Computed properties of Li3AgAuH5 (Imm2)

Li3AgAuH5 was derived from Li3Ag2F5 (Immm; itself made from LiF by substitution) by replacing 50% of the Ag by Au in an ordered pattern, then replacing F by H.

PBE+D3(BJ): plane-wave DFT (our DFT code), gave the structure
HSE06: hybrid DFT (our DFT code), at the PBE+D3(BJ) geometry
LDA: plane-wave DFT (VASP), at the PBE+D3(BJ) geometry

Computing times, on virtual CPUs of a shared Intel Xeon (Granite Rapids) server
Method | k-points | One run
PBE+D3(BJ) (our DFT code) | 9×9×9 | 2 min on 1 CPU
LDA (VASP) | 9×9×9 | not given
r2SCAN+SOC (our DFT code) | 9×9×9 | 11 min on 2 CPUs
HSE06 (our DFT code) | 5×5×5 | 3.4 min on 2 CPUs
One run is the wall time to compute the 10-atom cell from scratch, at fixed geometry with those k-points, plus any analysis of its bands, orbitals and charges, which differs between methods.

An atom moved by 1.1 Å as the cell relaxed, so its bonds may not be those that it was built with. The cell's proportions changed by 34% as it relaxed. The HSE06 k-mesh misses a band edge, which was reached by a step of 0.33 eV along the PBE+D3(BJ) bands.

data_Li3AgAuH5
_symmetry_space_group_name_H-M 'Imm2'
_symmetry_Int_Tables_number 44
_cell_length_a 3.213
_cell_length_b 3.345
_cell_length_c 17.162
_cell_angle_alpha 90
_cell_angle_beta 90
_cell_angle_gamma 90
loop_
_atom_site_label
_atom_site_fract_x
_atom_site_fract_y
_atom_site_fract_z
Li1 0 0 0.0604
Li2 0 0 0.8969
Li3 0 0 0.4767
H1 0.5 0 0.4383
H2 0.5 0 0.2164
H3 0.5 0 0.0062
H4 0 0.5 0.3421
H5 0 0.5 0.1103
Au1 0 0 0.6639
Ag1 0 0 0.2888

At 0 K, PBE+D3(BJ) finds no imaginary vibration at the zone centre.

Property | Method and value
Band gap (eV) | PBE+D3(BJ) gives 0.53, HSE06 gives 1.34, LDA gives 0.28
Formation energy (eV/atom) | PBE+D3(BJ) gives −0.155
Volume per atom (Å³) | PBE+D3(BJ) gives 9.22
Bulk modulus (GPa) | PBE+D3(BJ) gives 42

In PBE+D3(BJ) the gap is indirect; the valence edge is mainly H s. Local-orbital vdW-DF2 in the program SIESTA has no result, as it relaxes the crystal to another structure.